Relaxed structures: TiGeSiO6

A uniaxial stress strained TiGeSiO6 along [010]. Positive strain is tensile. Indices refer to the conventional cell of the ordered crystal (P2). The atoms and the rest of the lattice relaxed, so that the only stress is the imposed one.

TiGeSiO6 (P2), -1% uniaxial strain along [010], relaxed in r2SCAN (VASP):
{"group": "P2", "cell": {"a": 5.296, "b": 5.871, "c": 5.446, "beta": 118.03}, "sites": [["Ge", "1b", 0, 0.0073, 0.5], ["O", "2e", 0.1947, 0.8397, 0.7915], ["O", "2e", 0.2207, 0.1736, 0.42], ["O", "2e", 0.4302, 0.487, 0.2322], ["Si", "1d", 0.5, 0.3287, 0.5], ["Ti", "1c", 0.5, 0.6634, 0]]}

TiGeSiO6 (P2), -1% uniaxial strain along [010], relaxed in PBEsol (VASP):
{"group": "P2", "cell": {"a": 5.309, "b": 5.877, "c": 5.455, "beta": 118.1}, "sites": [["Ge", "1b", 0, 0.0074, 0.5], ["O", "2e", 0.1962, 0.8395, 0.7914], ["O", "2e", 0.2185, 0.1733, 0.4163], ["O", "2e", 0.4308, 0.4874, 0.2313], ["Si", "1d", 0.5, 0.3285, 0.5], ["Ti", "1c", 0.5, 0.6636, 0]]}

TiGeSiO6 (P2), -2% uniaxial strain along [010], relaxed in r2SCAN (VASP):
{"group": "P2", "cell": {"a": 5.318, "b": 5.812, "c": 5.467, "beta": 117.96}, "sites": [["Ge", "1b", 0, 0.0068, 0.5], ["O", "2e", 0.1944, 0.8396, 0.7917], ["O", "2e", 0.2214, 0.1731, 0.4207], ["O", "2e", 0.4302, 0.4876, 0.2326], ["Si", "1d", 0.5, 0.3287, 0.5], ["Ti", "1c", 0.5, 0.6638, 0]]}

TiGeSiO6 (P2), -2% uniaxial strain along [010], relaxed in PBEsol (VASP):
{"group": "P2", "cell": {"a": 5.331, "b": 5.818, "c": 5.476, "beta": 118.04}, "sites": [["Ge", "1b", 0, 0.0071, 0.5], ["O", "2e", 0.196, 0.8396, 0.7916], ["O", "2e", 0.2191, 0.1728, 0.4166], ["O", "2e", 0.431, 0.4879, 0.2317], ["Si", "1d", 0.5, 0.3284, 0.5], ["Ti", "1c", 0.5, 0.664, 0]]}

TiGeSiO6 (P2), -3% uniaxial strain along [010], relaxed in r2SCAN (VASP):
{"group": "P2", "cell": {"a": 5.34, "b": 5.753, "c": 5.489, "beta": 117.92}, "sites": [["Ge", "1b", 0, 0.0066, 0.5], ["O", "2e", 0.1942, 0.8397, 0.7919], ["O", "2e", 0.2219, 0.1725, 0.421], ["O", "2e", 0.4304, 0.4881, 0.2329], ["Si", "1d", 0.5, 0.3287, 0.5], ["Ti", "1c", 0.5, 0.6641, 0]]}

TiGeSiO6 (P2), -3% uniaxial strain along [010], relaxed in PBEsol (VASP):
{"group": "P2", "cell": {"a": 5.353, "b": 5.758, "c": 5.498, "beta": 117.98}, "sites": [["Ge", "1b", 0, 0.0068, 0.5], ["O", "2e", 0.1958, 0.8397, 0.7919], ["O", "2e", 0.2196, 0.1722, 0.417], ["O", "2e", 0.4313, 0.4883, 0.2321], ["Si", "1d", 0.5, 0.3284, 0.5], ["Ti", "1c", 0.5, 0.6643, 0]]}

TiGeSiO6 (P2), -3% uniaxial strain along [010], other dimensions held, relaxed in r2SCAN (VASP):
{"group": "P2", "cell": {"a": 5.276, "b": 5.753, "c": 5.423, "beta": 118.11}, "sites": [["Ge", "1b", 0, 0.006, 0.5], ["O", "2e", 0.1898, 0.8392, 0.7953], ["O", "2e", 0.2196, 0.1728, 0.4174], ["O", "2e", 0.4265, 0.4884, 0.2309], ["Si", "1d", 0.5, 0.3288, 0.5], ["Ti", "1c", 0.5, 0.6643, 0]]}

TiGeSiO6 (P2), -3% uniaxial strain along [010], other dimensions held, relaxed in PBEsol (VASP):
{"group": "P2", "cell": {"a": 5.287, "b": 5.758, "c": 5.432, "beta": 118.14}, "sites": [["Ge", "1b", 0, 0.0063, 0.5], ["O", "2e", 0.1915, 0.8393, 0.7952], ["O", "2e", 0.2171, 0.1724, 0.4128], ["O", "2e", 0.4275, 0.4886, 0.2301], ["Si", "1d", 0.5, 0.3284, 0.5], ["Ti", "1c", 0.5, 0.6646, 0]]}
